Relaxed structures: CsI

Biaxial strain was applied to CsI in the (001) plane. Positive strain is tensile. The atoms and the rest of the lattice relaxed, so that the only stress is the imposed one.

CsI (Fm-3m), relaxed in PBE+D3(BJ) (CP2K):
{"group": "Fm-3m", "cell": {"a": 7.72}, "sites": [["Cs", "4a", 0, 0, 0], ["I", "4b", 0, 0, 0.5]]}

CsI (Fm-3m), -3% biaxial strain in the (001) plane, relaxed in PBE (VASP):
{"group": "I4/mmm", "cell": {"a": 5.391, "c": 7.931}, "sites": [["Cs", "2a", 0, 0, 0], ["I", "2b", 0, 0, 0.5]]}

CsI (Fm-3m), -3% biaxial strain in the (001) plane, relaxed in LAK (VASP):
{"group": "I4/mmm", "cell": {"a": 5.32, "c": 7.798}, "sites": [["Cs", "2a", 0, 0, 0], ["I", "2b", 0, 0, 0.5]]}

CsI (Fm-3m), -3% biaxial strain in the (001) plane, relaxed in PBE+D3(BJ) (CP2K):
{"group": "I4/mmm", "cell": {"a": 5.295, "c": 7.758}, "sites": [["Cs", "2a", 0, 0, 0], ["I", "2b", 0, 0, 0.5]]}

CsI (Fm-3m), -1.5% biaxial strain in the (001) plane, relaxed in PBE (VASP):
{"group": "I4/mmm", "cell": {"a": 5.475, "c": 7.893}, "sites": [["Cs", "2a", 0, 0, 0], ["I", "2b", 0, 0, 0.5]]}

CsI (Fm-3m), -1.5% biaxial strain in the (001) plane, relaxed in LAK (VASP):
{"group": "I4/mmm", "cell": {"a": 5.403, "c": 7.777}, "sites": [["Cs", "2a", 0, 0, 0], ["I", "2b", 0, 0, 0.5]]}

CsI (Fm-3m), -1.5% biaxial strain in the (001) plane, relaxed in PBE+D3(BJ) (CP2K):
{"group": "I4/mmm", "cell": {"a": 5.377, "c": 7.739}, "sites": [["Cs", "2a", 0, 0, 0], ["I", "2b", 0, 0, 0.5]]}

CsI (Fm-3m), +1.5% biaxial strain in the (001) plane, relaxed in PBE (VASP):
{"group": "I4/mmm", "cell": {"a": 5.642, "c": 7.829}, "sites": [["Cs", "2a", 0, 0, 0], ["I", "2b", 0, 0, 0.5]]}

CsI (Fm-3m), +1.5% biaxial strain in the (001) plane, relaxed in LAK (VASP):
{"group": "I4/mmm", "cell": {"a": 5.567, "c": 7.739}, "sites": [["Cs", "2a", 0, 0, 0], ["I", "2b", 0, 0, 0.5]]}

CsI (Fm-3m), +1.5% biaxial strain in the (001) plane, relaxed in PBE+D3(BJ) (CP2K):
{"group": "I4/mmm", "cell": {"a": 5.541, "c": 7.701}, "sites": [["Cs", "2a", 0, 0, 0], ["I", "2b", 0, 0, 0.5]]}

CsI (Fm-3m), +3% biaxial strain in the (001) plane, relaxed in PBE (VASP):
{"group": "I4/mmm", "cell": {"a": 5.725, "c": 7.796}, "sites": [["Cs", "2a", 0, 0, 0], ["I", "2b", 0, 0, 0.5]]}

CsI (Fm-3m), +3% biaxial strain in the (001) plane, relaxed in LAK (VASP):
{"group": "I4/mmm", "cell": {"a": 5.649, "c": 7.718}, "sites": [["Cs", "2a", 0, 0, 0], ["I", "2b", 0, 0, 0.5]]}

CsI (Fm-3m), +3% biaxial strain in the (001) plane, other dimensions held, relaxed in PBE (VASP):
{"group": "I4/mmm", "cell": {"a": 5.725, "c": 7.86}, "sites": [["Cs", "2a", 0, 0, 0], ["I", "2b", 0, 0, 0.5]]}

CsI (Fm-3m), +3% biaxial strain in the (001) plane, other dimensions held, relaxed in LAK (VASP):
{"group": "I4/mmm", "cell": {"a": 5.649, "c": 7.757}, "sites": [["Cs", "2a", 0, 0, 0], ["I", "2b", 0, 0, 0.5]]}

CsI (Fm-3m), +3% biaxial strain in the (001) plane, other dimensions held, relaxed in PBE+D3(BJ) (CP2K):
{"group": "I4/mmm", "cell": {"a": 5.623, "c": 7.72}, "sites": [["Cs", "2a", 0, 0, 0], ["I", "2b", 0, 0, 0.5]]}
